Tetragonal FeNiLi2 from first principles

FeNiLi2 was derived from FeNiCu2 (P4mm) by replacing Cu by Li.

Structure relaxed by PBEsol in the program VASP. Also run on that structure: r2SCAN (GPAW). Relaxed separately: the machine-learned potential PET-OMat-S.

Computing times, on virtual CPUs of a shared Intel Xeon server
Method | k-points | One run
PBEsol (VASP) | 14×14×5 | not given
r2SCAN (GPAW) | 14×14×5 | 2.6 min on 6 CPUs
PET-OMat-S | n/a | under 1 s on 1 CPU
PBEsol+DMFT (w2dynamics) | 24×24×8 | not given
One run is the wall time to compute the 4-atom cell from scratch, at fixed geometry with those k-points, plus any analysis of its bands, orbitals and charges, which differs between methods. DMFT's k-points and times are for primitive cells, which can have fewer atoms, and one run covers its bands and all the iterations of its loop.

The anisotropy is the energy with the spins across an axis, as a mean over such directions, less that with them along it. Here that axis is the crystal's main axis of symmetry. It is the spin-orbit part alone, with no dipolar or shape energy, for a perfectly ordered crystal at 0 K, from the magnetic force theorem on a finer k-mesh than the one listed (in the first method, 26×26×8). In tests on 17 metals, PBEsol gave the measured sign for 16, but came within a factor of two for only 10. Bulk FeNiLi2 was computed with parallel spins. At its relaxed geometry under PBEsol, the lower of two antiparallel starts ends within 15 meV per magnetic atom, so the true order is left open.

data_FeNiLi2
_symmetry_space_group_name_H-M 'P4mm'
_symmetry_Int_Tables_number 99
_cell_length_a 2.507
_cell_length_b 2.507
_cell_length_c 8.13
_cell_angle_alpha 90
_cell_angle_beta 90
_cell_angle_gamma 90
loop_
_atom_site_label
_atom_site_fract_x
_atom_site_fract_y
_atom_site_fract_z
Fe1 0 0 0.0226
Ni1 0.5 0.5 0.225
Li1 0 0 0.4523
Li2 0.5 0.5 0.7686

At 0 K, PBEsol finds no imaginary vibration at the zone centre. In PBEsol it is unstable against its elements.

Formation energy (eV/atom): PBEsol gives 0.140, PET-OMat-S gives 0.096
Spin moment per atom (μB): PBEsol gives 0.67, r2SCAN gives 0.78
Volume per atom (Å³): PBEsol gives 12.78, PET-OMat-S gives 13.29
Magnetocrystalline anisotropy (positive for an easy axis), in meV/atom: PBEsol gives 0.006

It has no band gap in PBEsol, and the states at the Fermi level are mainly Fe d and Ni d. Dynamical mean-field theory (PBEsol+DMFT in w2dynamics; U = 6.6 eV and J = 0.82 eV on Fe d; U = 8.5 eV and J = 0.93 eV on Ni d) describes the paramagnet at 600 K. Such results depend on U and J. The paramagnet is a metal whose carriers scatter strongly off the large moments of Fe, so no mass enhancement is given. It has unscreened d moments of up to 2.0 μB.